Relaxed structures: WMoO6

A uniaxial stress strained WMoO6 along [010]. Positive strain is tensile. Indices refer to the conventional cell of the ordered crystal (P21/m). The atoms and the rest of the lattice relaxed, so that the only stress is the imposed one.

WMoO6 (P21/m), -0.8% uniaxial strain along [010], relaxed in rev-vdW-DF2 (VASP):
{"group": "P2_1/m", "cell": {"a": 3.847, "b": 3.708, "c": 14.301, "beta": 90.26}, "sites": [["Mo", "2e", 0.439, 0.75, 0.6028], ["O", "2e", 0.0014, 0.75, 0.9341], ["O", "2e", 0.0173, 0.25, 0.4149], ["O", "2e", 0.0258, 0.75, 0.2239], ["O", "2e", 0.4731, 0.75, 0.7201], ["O", "2e", 0.4833, 0.25, 0.913], ["O", "2e", 0.496, 0.75, 0.4343], ["W", "2e", 0.0439, 0.75, 0.1046]]}

WMoO6 (P21/m), -1.6% uniaxial strain along [010], relaxed in rev-vdW-DF2 (VASP):
{"group": "P2_1/m", "cell": {"a": 3.856, "b": 3.678, "c": 14.394, "beta": 90.27}, "sites": [["Mo", "2e", 0.437, 0.75, 0.6031], ["O", "2e", 0.0023, 0.75, 0.9348], ["O", "2e", 0.0178, 0.25, 0.4142], ["O", "2e", 0.0277, 0.75, 0.2235], ["O", "2e", 0.4722, 0.75, 0.7197], ["O", "2e", 0.482, 0.25, 0.9123], ["O", "2e", 0.4948, 0.75, 0.435], ["W", "2e", 0.0477, 0.75, 0.105]]}

WMoO6 (P21/m), -2.4% uniaxial strain along [010], relaxed in rev-vdW-DF2 (VASP):
{"group": "P2_1/m", "cell": {"a": 3.865, "b": 3.649, "c": 14.488, "beta": 90.19}, "sites": [["Mo", "2e", 0.4347, 0.75, 0.6035], ["O", "2e", 0.0037, 0.75, 0.9355], ["O", "2e", 0.0185, 0.25, 0.4135], ["O", "2e", 0.0282, 0.75, 0.223], ["O", "2e", 0.4704, 0.75, 0.7193], ["O", "2e", 0.4813, 0.25, 0.9116], ["O", "2e", 0.4937, 0.75, 0.4355], ["W", "2e", 0.0507, 0.75, 0.1053]]}

WMoO6 (P21/m), -2.4% uniaxial strain along [010], other dimensions held, relaxed in rev-vdW-DF2 (VASP):
{"group": "P2_1/m", "cell": {"a": 3.84, "b": 3.649, "c": 14.209, "beta": 90.31}, "sites": [["Mo", "2e", 0.4379, 0.75, 0.6052], ["O", "2e", 0.0035, 0.75, 0.9344], ["O", "2e", 0.0185, 0.25, 0.4129], ["O", "2e", 0.0278, 0.75, 0.2272], ["O", "2e", 0.4719, 0.75, 0.7234], ["O", "2e", 0.4816, 0.25, 0.9109], ["O", "2e", 0.4929, 0.75, 0.4343], ["W", "2e", 0.0465, 0.75, 0.1071]]}
